CP2OSe2 (P212121)

This crystal was derived from CN2OS2 (P212121) by replacing S by Se, then replacing N by P.

We optimised the atoms and lattice with plane-wave r2SCAN+D3(BJ) in VASP, keeping the symmetry. We then ran the hybrid HSE06+D3(BJ) (VASP) on the result.

Computing times, on virtual CPUs of a shared Intel Xeon server
Method | k-points | One run
r2SCAN+D3(BJ) (VASP) | 4×2×2 | 3.6 min on 6 CPUs
MS1 (VASP) | 4×2×2 | 9.6 min on 2 CPUs
r2SCAN+D3(BJ) (VASP, second run) | 4×2×2 | 14 min on 2 CPUs
Hartree-Fock (VASP) | 2×1×1 | 6.7 min on 2 CPUs
HSE06+D3(BJ) (VASP) | 4×2×2 | 38 min on 16 CPUs
One run is the wall time to compute the 24-atom cell from scratch, at fixed geometry with those k-points, plus any analysis of its bands, orbitals and charges, which differs between methods. Semilocal runs correct the energies, forces and stresses of HSE06+D3(BJ) (VASP) for a coarse k-mesh, and a single run's time leaves them out.

An atom moved by 0.9 Å as the cell relaxed, so its bonds may not be those that it was built with. The cell's proportions changed by 40% as it relaxed. A machine-learned potential finds that this structure, once disturbed, distorts and gains at least 42 meV per atom. The formation energy's elemental references include diamond-cubic C and orthorhombic P. Optical values are for the mean permittivity over polarisations, from direct transitions, broadened by 0.1 eV or more, and lack excitons, local fields and phonons. They have a k-mesh of their own (6×4×4), which can leave them a few per cent off. For HSE06+D3(BJ) they come from the transitions of r2SCAN+D3(BJ), all moved by the difference between the direct gaps, which can jump by a few tenths of an eV where that gap changes its k-point or its bands. The onset of absorption is not the band gap. In tests on known crystals, it was typically 23% too low in PBEsol and 8% too low in r2SCAN, but 9% too high with the hybrid HSE06. The HSE06+D3(BJ) k-mesh is coarse, which can put its gap about 0.05 eV off.

{"space_group": "P212121 (No. 19)", "abc_angstrom": [4.161, 9.392, 14.314], "angles": [90, 90, 90], "sites": [["C", "4a", 0.2464, 0.1065, 0.1571], ["P", "4a", 0.3322, 0.0515, 0.6352], ["P", "4a", 0.0481, 0.3612, 0.0583], ["O", "4a", 0.6392, 0.1053, 0.3276], ["Se", "4a", 0.3308, 0.2925, 0.1844], ["Se", "4a", 0.1338, 0.5862, 0.0762]]}

Method | Band gap (eV) | Formation energy (eV/atom) | Volume per atom (Å³) | Onset of strong absorption (10 per μm), in eV
r2SCAN+D3(BJ) | 0.93 | 0.460 | 23.31 | 1.42
HSE06+D3(BJ) | 1.42 | n/a | n/a | 1.86

In r2SCAN+D3(BJ) the valence edge is mainly O p and Se p; the conduction edge is mainly Se p and P p. Hartree-Fock typically makes a semiconductor's gap 5.9 eV too wide. Hartree-Fock in the program VASP disagrees on the band gap, giving 6.79 eV. The machine-learned potential MACE-MPA-0+D3(BJ) has no result, as it relaxes the crystal to another structure.

At 0 K, rev-vdW-DF2 in the program Quantum ESPRESSO finds no imaginary vibration at the zone centre. In r2SCAN+D3(BJ) it is unstable against its elements.